Relaxed structures: Sc3Y2Al3N8

Biaxial strain was applied to Sc3Y2Al3N8 in the (010) plane. Positive strain is tensile. Indices refer to the conventional cell of the ordered crystal (Cm). The atoms and the rest of the lattice relaxed, so that the only stress is the imposed one.

Sc3Y2Al3N8 (Cm), -0.8% biaxial strain in the (010) plane, relaxed in r2SCAN (VASP):
{"group": "Cm", "cell": {"a": 9.856, "b": 4.557, "c": 9.279, "beta": 119.37}, "sites": [["Al", "2a", 0.0053, 0, 0.4655], ["Al", "2a", 0.2482, 0.5, 0.6571], ["Al", "2a", 0.4961, 0.5, 0.9967], ["N", "2a", 0.0001, 0, 0.2465], ["N", "2a", 0.0292, 0.5, 0.5023], ["N", "2a", 0.2229, 0, 0.6239], ["N", "2a", 0.2404, 0, 0.1131], ["N", "2a", 0.2587, 0.5, 0.8795], ["N", "2a", 0.2772, 0.5, 0.3693], ["N", "2a", 0.4772, 0.5, 0.7734], ["N", "2a", 0.4954, 0, 0.0072], ["Sc", "2a", 0.0082, 0.5, 0.2455], ["Sc", "2a", 0.2411, 0, 0.8765], ["Sc", "2a", 0.2486, 0.5, 0.1195], ["Y", "2a", 0.2637, 0, 0.3772], ["Y", "2a", 0.4878, 0, 0.7467]]}

Sc3Y2Al3N8 (Cm), -0.8% biaxial strain in the (010) plane, relaxed in PBE (VASP):
{"group": "Cm", "cell": {"a": 9.881, "b": 4.579, "c": 9.311, "beta": 119.25}, "sites": [["Al", "2a", 0.0048, 0, 0.4665], ["Al", "2a", 0.2484, 0.5, 0.6559], ["Al", "2a", 0.4963, 0.5, 0.9973], ["N", "2a", 0.0282, 0.5, 0.5028], ["N", "2a", 0.2237, 0, 0.6237], ["N", "2a", 0.2416, 0, 0.1136], ["N", "2a", 0.2584, 0.5, 0.8798], ["N", "2a", 0.2752, 0.5, 0.3684], ["N", "2a", 0.4784, 0.5, 0.7732], ["N", "2a", 0.4955, 0, 0.0072], ["N", "2a", 0.4999, 0.5, 0.2463], ["Sc", "2a", 0.0079, 0.5, 0.2449], ["Sc", "2a", 0.2413, 0, 0.8769], ["Sc", "2a", 0.2489, 0.5, 0.1196], ["Y", "2a", 0.2632, 0, 0.3765], ["Y", "2a", 0.4882, 0, 0.7473]]}

Sc3Y2Al3N8 (Cm), -1.6% biaxial strain in the (010) plane, relaxed in r2SCAN (VASP):
{"group": "Cm", "cell": {"a": 9.776, "b": 4.584, "c": 9.204, "beta": 119.37}, "sites": [["Al", "2a", 0.0044, 0, 0.4671], ["Al", "2a", 0.2493, 0.5, 0.6547], ["Al", "2a", 0.4965, 0.5, 0.997], ["N", "2a", 0.029, 0.5, 0.5025], ["N", "2a", 0.223, 0, 0.6236], ["N", "2a", 0.2397, 0, 0.1133], ["N", "2a", 0.26, 0.5, 0.8797], ["N", "2a", 0.2761, 0.5, 0.3722], ["N", "2a", 0.4781, 0.5, 0.7712], ["N", "2a", 0.4955, 0, 0.007], ["N", "2a", 0.4992, 0.5, 0.2465], ["Sc", "2a", 0.0081, 0.5, 0.2464], ["Sc", "2a", 0.2407, 0, 0.8753], ["Sc", "2a", 0.2485, 0.5, 0.1194], ["Y", "2a", 0.263, 0, 0.3774], ["Y", "2a", 0.4888, 0, 0.7468]]}

Sc3Y2Al3N8 (Cm), -1.6% biaxial strain in the (010) plane, relaxed in PBE (VASP):
{"group": "Cm", "cell": {"a": 9.802, "b": 4.608, "c": 9.236, "beta": 119.25}, "sites": [["Al", "2a", 0.0038, 0, 0.4684], ["Al", "2a", 0.2495, 0.5, 0.6532], ["Al", "2a", 0.4968, 0.5, 0.9974], ["N", "2a", 0.0281, 0.5, 0.5028], ["N", "2a", 0.2238, 0, 0.6235], ["N", "2a", 0.2407, 0, 0.1137], ["N", "2a", 0.2599, 0.5, 0.88], ["N", "2a", 0.2742, 0.5, 0.3716], ["N", "2a", 0.4793, 0.5, 0.7707], ["N", "2a", 0.4956, 0, 0.007], ["N", "2a", 0.499, 0.5, 0.2465], ["Sc", "2a", 0.0078, 0.5, 0.2459], ["Sc", "2a", 0.241, 0, 0.8756], ["Sc", "2a", 0.2488, 0.5, 0.1196], ["Y", "2a", 0.2623, 0, 0.3766], ["Y", "2a", 0.4893, 0, 0.7474]]}

Sc3Y2Al3N8 (Cm), -2.4% biaxial strain in the (010) plane, relaxed in r2SCAN (VASP):
{"group": "Cm", "cell": {"a": 9.697, "b": 4.612, "c": 9.129, "beta": 119.37}, "sites": [["Al", "2a", 0.0034, 0, 0.4693], ["Al", "2a", 0.2503, 0.5, 0.6514], ["Al", "2a", 0.4969, 0.5, 0.9969], ["N", "2a", 0.0287, 0.5, 0.5026], ["N", "2a", 0.2233, 0, 0.6233], ["N", "2a", 0.239, 0, 0.1134], ["N", "2a", 0.2614, 0.5, 0.8798], ["N", "2a", 0.2751, 0.5, 0.3756], ["N", "2a", 0.4792, 0.5, 0.7687], ["N", "2a", 0.4957, 0, 0.0068], ["N", "2a", 0.4982, 0.5, 0.2469], ["Sc", "2a", 0.0078, 0.5, 0.2473], ["Sc", "2a", 0.2405, 0, 0.8741], ["Sc", "2a", 0.2485, 0.5, 0.1195], ["Y", "2a", 0.262, 0, 0.3775], ["Y", "2a", 0.4901, 0, 0.7469]]}

Sc3Y2Al3N8 (Cm), -2.4% biaxial strain in the (010) plane, relaxed in PBE (VASP):
{"group": "Cm", "cell": {"a": 9.722, "b": 4.636, "c": 9.161, "beta": 119.25}, "sites": [["Al", "2a", 0.0029, 0, 0.4708], ["Al", "2a", 0.2505, 0.5, 0.6495], ["Al", "2a", 0.4972, 0.5, 0.9972], ["N", "2a", 0.0277, 0.5, 0.5029], ["N", "2a", 0.2242, 0, 0.6233], ["N", "2a", 0.2399, 0, 0.1137], ["N", "2a", 0.2614, 0.5, 0.8802], ["N", "2a", 0.2732, 0.5, 0.3753], ["N", "2a", 0.4803, 0.5, 0.7679], ["N", "2a", 0.4958, 0, 0.0068], ["N", "2a", 0.4979, 0.5, 0.2471], ["Sc", "2a", 0.0073, 0.5, 0.2468], ["Sc", "2a", 0.2409, 0, 0.8743], ["Sc", "2a", 0.2487, 0.5, 0.1196], ["Y", "2a", 0.2613, 0, 0.3768], ["Y", "2a", 0.4908, 0, 0.7475]]}

Sc3Y2Al3N8 (Cm), -2.4% biaxial strain in the (010) plane, other dimensions held, relaxed in r2SCAN (VASP):
{"group": "Cm", "cell": {"a": 9.697, "b": 4.529, "c": 9.129, "beta": 119.37}, "sites": [["Al", "2a", 0.0038, 0, 0.4695], ["Al", "2a", 0.25, 0.5, 0.6511], ["Al", "2a", 0.4969, 0.5, 0.997], ["N", "2a", 0.0284, 0.5, 0.5022], ["N", "2a", 0.2237, 0, 0.6236], ["N", "2a", 0.2391, 0, 0.1135], ["N", "2a", 0.2612, 0.5, 0.8796], ["N", "2a", 0.2753, 0.5, 0.3755], ["N", "2a", 0.4793, 0.5, 0.7696], ["N", "2a", 0.4958, 0, 0.0069], ["N", "2a", 0.4981, 0.5, 0.2471], ["Sc", "2a", 0.0067, 0.5, 0.2466], ["Sc", "2a", 0.2415, 0, 0.8745], ["Sc", "2a", 0.248, 0.5, 0.1194], ["Y", "2a", 0.2617, 0, 0.3783], ["Y", "2a", 0.4904, 0, 0.7458]]}

Sc3Y2Al3N8 (Cm), -2.4% biaxial strain in the (010) plane, other dimensions held, relaxed in PBE (VASP):
{"group": "Cm", "cell": {"a": 9.722, "b": 4.551, "c": 9.161, "beta": 119.25}, "sites": [["Al", "2a", 0.0033, 0, 0.4709], ["Al", "2a", 0.2502, 0.5, 0.6494], ["Al", "2a", 0.4972, 0.5, 0.9973], ["N", "2a", 0.0275, 0.5, 0.5026], ["N", "2a", 0.2246, 0, 0.6235], ["N", "2a", 0.2401, 0, 0.1139], ["N", "2a", 0.2611, 0.5, 0.88], ["N", "2a", 0.2733, 0.5, 0.375], ["N", "2a", 0.4805, 0.5, 0.769], ["N", "2a", 0.4959, 0, 0.0069], ["N", "2a", 0.4979, 0.5, 0.2472], ["Sc", "2a", 0.0062, 0.5, 0.2461], ["Sc", "2a", 0.2419, 0, 0.8748], ["Sc", "2a", 0.2482, 0.5, 0.1196], ["Y", "2a", 0.2611, 0, 0.3775], ["Y", "2a", 0.491, 0, 0.7464]]}
